Tetragonal Lu2ScNi2 from first principles

The starting structure is that of Lu3Al2 (P42/mnm), with Al replaced by Ni, and the Lu on one of its sites replaced by Sc.

Method
VASP relaxed the atoms and the lattice in PBE, with PBE PAW potentials (Sc_sv, Ni_pv, Lu_3), a 520 eV cutoff, Gaussian smearing of 0.1 eV and 4×4×4 k-points along the computed cell's own vectors. The spins are collinear and spin–orbit coupling is left out, so no moment has an orbital part. An atom's moment is the part within a sphere round it, so the atoms' moments needn't add up to the cell's.

Computing times, on virtual CPUs of a shared Intel Xeon server
Method | k-points | Work | Runs | Total CPU time
PBE (VASP) | 4×4×4 | 1 cell of 20 atoms, relaxed | 4 | 11 h
A total includes any relaxation, mostly from another method's geometry, and further runs for band edges, spin states, other properties or references, whose cells and meshes can differ.

The PBE formation energy is against the pure elements, each relaxed by the same method, and has no fitted corrections. In a test on known compounds, such values lay typically 0.05 eV per atom from measured enthalpies, and over 0.18 in one case of ten. It doesn't show whether the crystal is stable against other compounds.

Structure
The crystal is tetragonal, P4/mbm (No. 127), with a = 7.121 Å, c = 3.864 Å. These and the sites are of the conventional cell, and the computed one has 20 atoms.

Element | Site | Position | Spin moment in PBE (μB)
Sc | 2b | 0, 0, 1/2 | 0.00
Ni | 4h | 0.1270, 0.3730, 1/2 | 0.00
Lu | 4g | 0.3308, 0.1692, 0 | 0.00

Results
Property | Method and value
Net spin moment of the 20-atom cell | PBE gives 0.00 μB
Formation energy | PBE gives −0.412 eV/atom
Volume | PBE gives 19.60 Å³ per atom

In PBE the state given has no atom with a moment of 0.1 μB or more, and no gap or one of under 0.1 eV. Its spins started with sizes of 1.5 μB on Ni. The crystal was first relaxed from a start with parallel spins, and two other patterns of signs were then tried at that geometry. Both ended with much the same moments as the first. An order that wasn't tried may lie lower. The relaxation kept the symmetry of the atoms and their starting spins. Any distortions of under 0.02 Å were then averaged out. The crystal started in the space group P42/mnm and ended in P4/mbm.